Relaxed structures: Sn4Te4SeS

In Sn4Te4SeS, every Sn atom was replaced by Sb, Pb or Bi. Each began in the structure of Sn4Te4SeS, and the atoms and the lattice relaxed within its symmetry.

Sn4Te4SeS (P2/m), relaxed in r2SCAN+rVV10 (our DFT code):
{"group": "P2/m", "cell": {"a": 7.174, "b": 4.16, "c": 10.138, "beta": 104.85}, "sites": [["S", "1a", 0, 0, 0], ["Se", "1e", 0.5, 0.5, 0], ["Sn", "2m", 0.3917, 0, 0.1754], ["Sn", "2n", 0.1033, 0.5, 0.8293], ["Te", "2m", 0.2097, 0, 0.6575], ["Te", "2n", 0.2887, 0.5, 0.3463]]}

Sn4Te4SeS (P2/m), relaxed in LDA (VASP):
{"group": "P2/m", "cell": {"a": 7.098, "b": 4.144, "c": 9.683, "beta": 104.85}, "sites": [["S", "1a", 0, 0, 0], ["Se", "1e", 0.5, 0.5, 0], ["Sn", "2m", 0.3918, 0, 0.1807], ["Sn", "2n", 0.1011, 0.5, 0.825], ["Te", "2m", 0.2063, 0, 0.6431], ["Te", "2n", 0.2922, 0.5, 0.3629]]}

Sb4Te4SeS (P2/m), relaxed in r2SCAN+rVV10 (our DFT code):
{"group": "P2/m", "cell": {"a": 7.24, "b": 4.176, "c": 10.35, "beta": 103.46}, "sites": [["S", "1a", 0, 0, 0], ["Sb", "2m", 0.3881, 0, 0.1747], ["Sb", "2n", 0.1056, 0.5, 0.832], ["Se", "1e", 0.5, 0.5, 0], ["Te", "2m", 0.218, 0, 0.6601], ["Te", "2n", 0.2812, 0.5, 0.3482]]}

Sb4Te4SeS (P2/m), relaxed in LDA (CP2K):
{"group": "P2/m", "cell": {"a": 7.201, "b": 4.157, "c": 9.977, "beta": 103.86}, "sites": [["S", "1a", 0, 0, 0], ["Sb", "2m", 0.3886, 0, 0.1777], ["Sb", "2n", 0.1047, 0.5, 0.8283], ["Se", "1e", 0.5, 0.5, 0], ["Te", "2m", 0.2149, 0, 0.6497], ["Te", "2n", 0.2842, 0.5, 0.3584]]}

Pb4Te4SeS (P2/m), unstable to distortion according to a learned potential, relaxed in rVV10 (our DFT code):
{"group": "P2/m", "cell": {"a": 7.736, "b": 4.32, "c": 9.955, "beta": 99.36}, "sites": [["Pb", "2m", 0.3895, 0, 0.1881], ["Pb", "2n", 0.1014, 0.5, 0.8216], ["S", "1a", 0, 0, 0], ["Se", "1e", 0.5, 0.5, 0], ["Te", "2m", 0.2412, 0, 0.6251], ["Te", "2n", 0.2564, 0.5, 0.3825]]}

Pb4Te4SeS (P2/m), unstable to distortion according to a learned potential, relaxed in LDA (CP2K):
{"group": "P2/m", "cell": {"a": 7.432, "b": 4.238, "c": 9.428, "beta": 101.56}, "sites": [["Pb", "2m", 0.3918, 0, 0.1881], ["Pb", "2n", 0.1004, 0.5, 0.8203], ["S", "1a", 0, 0, 0], ["Se", "1e", 0.5, 0.5, 0], ["Te", "2m", 0.2248, 0, 0.6296], ["Te", "2n", 0.2736, 0.5, 0.3778]]}

Bi4Te4SeS (P2/m), relaxed in r2SCAN+rVV10 (our DFT code):
{"group": "P2/m", "cell": {"a": 7.411, "b": 4.28, "c": 10.516, "beta": 103.52}, "sites": [["Bi", "2m", 0.3886, 0, 0.178], ["Bi", "2n", 0.1047, 0.5, 0.8277], ["S", "1a", 0, 0, 0], ["Se", "1e", 0.5, 0.5, 0], ["Te", "2m", 0.2173, 0, 0.6559], ["Te", "2n", 0.282, 0.5, 0.3516]]}

Bi4Te4SeS (P2/m), relaxed in vdW-DF2 (VASP):
{"group": "P2/m", "cell": {"a": 7.755, "b": 4.479, "c": 10.95, "beta": 103.5}, "sites": [["Bi", "2m", 0.3886, 0, 0.1789], ["Bi", "2n", 0.1051, 0.5, 0.8265], ["S", "1a", 0, 0, 0], ["Se", "1e", 0.5, 0.5, 0], ["Te", "2m", 0.2187, 0, 0.6581], ["Te", "2n", 0.2803, 0.5, 0.3489]]}

Bi4Te4SeS (P2/m), held on the lattice of Sn4Te4SeS, relaxed in r2SCAN+rVV10 (our DFT code):
{"group": "P2/m", "cell": {"a": 7.172, "b": 4.16, "c": 10.143, "beta": 104.92}, "sites": [["Bi", "2m", 0.3925, 0, 0.1837], ["Bi", "2n", 0.0999, 0.5, 0.8225], ["S", "1a", 0, 0, 0], ["Se", "1e", 0.5, 0.5, 0], ["Te", "2m", 0.2047, 0, 0.6409], ["Te", "2n", 0.2941, 0.5, 0.3675]]}

Bi4Te4SeS (P2/m), held on the lattice of Sn4Te4SeS, relaxed in rVV10 (our DFT code):
{"group": "P2/m", "cell": {"a": 7.354, "b": 4.28, "c": 10.105, "beta": 105.73}, "sites": [["Bi", "2m", 0.3922, 0, 0.1851], ["Bi", "2n", 0.0998, 0.5, 0.8205], ["S", "1a", 0, 0, 0], ["Se", "1e", 0.5, 0.5, 0], ["Te", "2m", 0.2031, 0, 0.6369], ["Te", "2n", 0.2957, 0.5, 0.3712]]}

Bi4Te4SeS (P2/m), held on the lattice of Sn4Te4SeS, relaxed in LDA (CP2K):
{"group": "P2/m", "cell": {"a": 7.115, "b": 4.131, "c": 9.779, "beta": 104.9}, "sites": [["Bi", "2m", 0.3915, 0, 0.1851], ["Bi", "2n", 0.1008, 0.5, 0.8208], ["S", "1a", 0, 0, 0], ["Se", "1e", 0.5, 0.5, 0], ["Te", "2m", 0.2055, 0, 0.6333], ["Te", "2n", 0.2932, 0.5, 0.375]]}
